Relaxed structures: TaRu6Al5

In TaRu6Al5, every Ru atom was replaced by Cu, Rh or Ag. Each began in the structure of TaRu6Al5, and the atoms and the lattice relaxed within its symmetry.

TaRh6Al5 (Cmmm), unstable to distortion according to a learned potential, relaxed in r2SCAN (VASP):
{"group": "Cmmm", "cell": {"a": 4.284, "b": 12.82, "c": 6.043}, "sites": [["Al", "2d", 0, 0, 0.5], ["Al", "4i", 0, 0.3307, 0], ["Al", "4j", 0, 0.3343, 0.5], ["Rh", "4l", 0, 0.5, 0.2537], ["Rh", "8n", 0, 0.1676, 0.2532], ["Ta", "2a", 0, 0, 0]]}

TaAg6Al5 (Cmmm), held on the lattice of TaRu6Al5, relaxed in PBEsol (our DFT code):
{"group": "Cmmm", "cell": {"a": 4.26, "b": 12.722, "c": 6.014}, "sites": [["Ag", "4l", 0, 0.5, 0.2789], ["Ag", "8n", 0, 0.1766, 0.2452], ["Al", "2d", 0, 0, 0.5], ["Al", "4i", 0, 0.3491, 0], ["Al", "4j", 0, 0.331, 0.5], ["Ta", "2a", 0, 0, 0]]}

TaAg6Al5 (Cmmm), held on the lattice of TaRu6Al5, relaxed in r2SCAN (VASP):
{"group": "Cmmm", "cell": {"a": 4.274, "b": 12.759, "c": 6.036}, "sites": [["Ag", "4l", 0, 0.5, 0.2786], ["Ag", "8n", 0, 0.1766, 0.2457], ["Al", "2d", 0, 0, 0.5], ["Al", "4i", 0, 0.3488, 0], ["Al", "4j", 0, 0.3311, 0.5], ["Ta", "2a", 0, 0, 0]]}
